Relaxed structures: Mg2SnZnSe4

In Mg2SnZnSe4, every Zn atom was replaced by Be, Cd or Hg. Each began in the structure of Mg2SnZnSe4, and the atoms and the lattice relaxed within its symmetry.

Mg2SnZnSe4 (C2/m), unstable to distortion according to a learned potential, relaxed in PBEsol (VASP):
{"group": "C2/m", "cell": {"a": 13.049, "b": 3.924, "c": 6.796, "beta": 100.12}, "sites": [["Mg", "4i", 0.2414, 0, 0.2493], ["Se", "4i", 0.1241, 0.5, 0.3969], ["Se", "4i", 0.1354, 0, 0.8582], ["Sn", "2b", 0, 0.5, 0], ["Zn", "2c", 0, 0, 0.5]]}

Mg2SnZnSe4 (C2/m), unstable to distortion according to a learned potential, relaxed in WC (SIESTA):
{"group": "C2/m", "cell": {"a": 13.135, "b": 3.953, "c": 6.856, "beta": 100.13}, "sites": [["Mg", "4i", 0.2408, 0, 0.2489], ["Se", "4i", 0.124, 0.5, 0.3976], ["Se", "4i", 0.1357, 0, 0.8574], ["Sn", "2b", 0, 0.5, 0], ["Zn", "2c", 0, 0, 0.5]]}

Mg2SnBeSe4 (C2/m), unstable to distortion according to a learned potential, relaxed in PBEsol (VASP):
{"group": "C2/m", "cell": {"a": 12.82, "b": 3.833, "c": 6.779, "beta": 100.87}, "sites": [["Be", "2c", 0, 0, 0.5], ["Mg", "4i", 0.2373, 0, 0.2495], ["Se", "4i", 0.1164, 0.5, 0.4052], ["Se", "4i", 0.1332, 0, 0.8446], ["Sn", "2b", 0, 0.5, 0]]}

Mg2SnHgSe4 (C2/m), relaxed in PBEsol (VASP):
{"group": "C2/m", "cell": {"a": 13.378, "b": 4.0, "c": 6.852, "beta": 99.61}, "sites": [["Hg", "2c", 0, 0, 0.5], ["Mg", "4i", 0.2477, 0, 0.2515], ["Se", "4i", 0.1346, 0.5, 0.383], ["Se", "4i", 0.1371, 0, 0.8757], ["Sn", "2b", 0, 0.5, 0]]}

Mg2SnHgSe4 (C2/m), relaxed in WC (SIESTA):
{"group": "C2/m", "cell": {"a": 13.415, "b": 4.027, "c": 6.903, "beta": 99.61}, "sites": [["Hg", "2c", 0, 0, 0.5], ["Mg", "4i", 0.246, 0, 0.2498], ["Se", "4i", 0.1327, 0.5, 0.3876], ["Se", "4i", 0.1377, 0, 0.8717], ["Sn", "2b", 0, 0.5, 0]]}

Mg2SnCdSe4 (C2/m), held on the lattice of Mg2SnZnSe4, relaxed in r2SCAN (VASP):
{"group": "C2/m", "cell": {"a": 13.141, "b": 3.944, "c": 6.853, "beta": 100.06}, "sites": [["Cd", "2c", 0, 0, 0.5], ["Mg", "4i", 0.246, 0, 0.2501], ["Se", "4i", 0.1328, 0.5, 0.3876], ["Se", "4i", 0.1382, 0, 0.8699], ["Sn", "2b", 0, 0.5, 0]]}

Mg2SnCdSe4 (C2/m), held on the lattice of Mg2SnZnSe4, relaxed in PBEsol (VASP):
{"group": "C2/m", "cell": {"a": 13.05, "b": 3.924, "c": 6.796, "beta": 100.12}, "sites": [["Cd", "2c", 0, 0, 0.5], ["Mg", "4i", 0.2449, 0, 0.2493], ["Se", "4i", 0.1322, 0.5, 0.3885], ["Se", "4i", 0.1376, 0, 0.8688], ["Sn", "2b", 0, 0.5, 0]]}
